Crystal record: Hf3V4N7 (C2/m)

This crystal was derived from Hf3Nb4N7 (C2/m; itself made from NbN by substitution) by replacing Nb by V.

Structure relaxed by r2SCAN in a DFT program. Relaxed separately: the hybrid HSE06, PBEsol and the machine-learned potential MACE-MPA-0.

Computing times, on virtual CPUs of a shared AMD EPYC server
Method | k-points | One run
r2SCAN | 11×11×4 | 2.8 min on 1 CPU
PBEsol | 11×11×4 | 90 s on 1 CPU
r2SCAN+SOC | 11×11×4 | 1.8 min on 4 CPUs
HSE06 | 10×10×4 | 58 s on 12 CPUs
HISS | 10×10×4 | 68 s on 12 CPUs
MACE-MPA-0 | n/a | under 1 s on 1 CPU
PBEsol+DMFT (w2dynamics) | 12×12×4 | not given
One run is the wall time to compute the 14-atom cell from scratch, at fixed geometry with those k-points, plus any analysis of its bands, orbitals and charges, which differs between methods. DMFT's k-points and times are for primitive cells, which can have fewer atoms, and one run covers its bands and all the iterations of its loop.

HSE06 tends to make a metal's bands too wide and its moments too large, so a GGA is often nearer to measurement. The density of states is a broadened average over interpolated bands, and can be 20% or more from the value at the Fermi level itself.

Monoclinic, C2/m (No. 12), with a = 10.026 Å, b = 3.037 Å, c = 9.403 Å, β = 93.8°
N 4i (0.2126, 0, 0.358), 2d (0, 1/2, 1/2), 4i (0.0681, 0, 0.787), 4i (0.6484, 0, 0.064)
V 4i (0.5968, 0, 0.272), 4i (0.2627, 0, 0.151)
Hf 4i (0.1377, 0, 0.584), 2a (0, 0, 0)

Property | r2SCAN | HSE06 | PBEsol | MACE-MPA-0
Formation energy (eV/atom) | −1.484 | −1.392 | −1.447 | −1.346
Volume per atom (Å³) | 10.20 | 10.14 | 9.97 | 10.27
Bulk modulus (GPa) | 259 | n/a | 267 | 214
Density of states within 0.4 eV of E_F (states/eV per atom) | 0.29 | 0.15 | 0.38 | n/a
Shear modulus (GPa) | 147 | n/a | 151 | 87
Debye temperature from elasticity (K) | 593 | n/a | 599 | 460
Highest phonon at Γ (cm⁻¹) | n/a | n/a | 734 | 641

It has no band gap in r2SCAN, and the states at the Fermi level are mainly V d. It has none in HSE06 or HISS either. Dynamical mean-field theory (PBEsol+DMFT in w2dynamics; U = 5.8 eV and J = 0.64 eV on V d; a static U of 6 eV on N p) describes the paramagnet at 600 K. Such results depend on U and J, and some true Mott insulators stay metals. The paramagnet is a Fermi liquid. It has a mass enhancement of 1.4 and no large unscreened d moment.

At 0 K, PBEsol finds no imaginary vibration at the zone centre.